Relaxed structures: Fe8Co

In Fe8Co, a fraction x of the Fe atoms was replaced by Mn. Every composition used one cell of 9 atoms with 8 of these sites, and the atoms and the lattice relaxed.

Fe8Co (I4/mmm), spin-polarized, relaxed in PBEsol (VASP):
{"group": "I4/mmm", "cell": {"a": 8.385, "c": 2.8}, "sites": [["Co", "2a", 0, 0, 0], ["Fe", "8h", 0.166, 0.166, 0.5], ["Fe", "8i", 0, 0.3335, 0]]}
